Crystal record: ScHfRuPt (F-43m)

ScHfRuPt was derived from ScHfRuCo (F-43m) by replacing Co by Pt.

The geometry is from r2SCAN (500 eV cutoff) under symmetry constraints. Values from the hybrid HSE06 follow a separate relaxation.

Computing times, on virtual CPUs of a shared Intel Xeon server
Method | k-points | One run
r2SCAN | 11×11×11 | 61 s on 1 CPU
r2SCAN+rVV10 | 11×11×11 | 38 s on 1 CPU
HSE06 | 9×9×9 | 90 s on 6 CPUs
HISS+SOC | 9×9×9 | 4.1 min on 16 CPUs
PBEsol+DMFT (w2dynamics) | 16×16×16 | not given
One run is the wall time to compute the 4-atom cell from scratch, at fixed geometry with those k-points, plus any analysis of its bands, orbitals and charges, which differs between methods. DMFT's k-points and times are for primitive cells, which can have fewer atoms, and one run covers its bands and all the iterations of its loop.

The plasma energy is the unscreened one, from the bands' slopes on the Fermi surface, which was sampled on a fine grid of its own, and not on the k-mesh. It is not the plasmon's energy, which is shifted by transitions between bands. Among metals that have been measured, Drude fits to optical data mostly come within 10% of such values for simple and noble metals. They are up to about 40% lower for transition metals and their compounds, and lower still for strongly correlated ones. Spin-orbit coupling can matter with Hf and Pt: in tests on metals with 5d elements, it lowered the plasma energy by 5% typically and 17% at most. The product ρλ of resistivity and mean free path follows from the Fermi surface alone, which was sampled on a fine grid of its own, and not on the k-mesh. It assumes one mean free path λ for all electrons, and gives neither ρ nor λ by itself. The smaller it is, the less resistivity a thin film's or wire's surfaces add. As a guide to real films it is rough: among metals that have been measured, fits to resistivity against thickness match it for some, and are larger for most, at times tenfold. Spin-orbit coupling can matter with Hf and Pt: in tests on W and Pt, it raised ρλ by 10 to 25%. HSE06 tends to make a metal's bands too wide and its moments too large, so a GGA is often nearer to measurement.

Property | r2SCAN | HSE06
Formation energy (eV/atom) | −0.956 | −1.039
Volume per atom (Å³) | 17.22 | 17.21
Drude plasma energy (mean over directions), in eV | 5.44 | n/a
Resistivity times mean free path, ρλ (mean over directions), in 10⁻¹⁶ Ω m² | 9.96 | n/a

It has no band gap in r2SCAN. It has none in HSE06 or HISS+SOC either. Dynamical mean-field theory (PBEsol+DMFT in w2dynamics; U = 4.7 eV and J = 0.62 eV on Ru d) describes the paramagnet at 600 K. Such results depend on U and J. The paramagnet is a Fermi liquid. It has a mass enhancement of 1.1 and no large unscreened d moment.

At 0 K, HSE06 finds no imaginary vibration at the zone centre.

The crystal is cubic, F-43m (No. 216), with a = 6.507 Å. Its sites are Sc 4a (0, 0, 0); Pt 4c (1/4, 1/4, 1/4); Ru 4d (1/4, 1/4, 3/4); Hf 4b (0, 0, 1/2).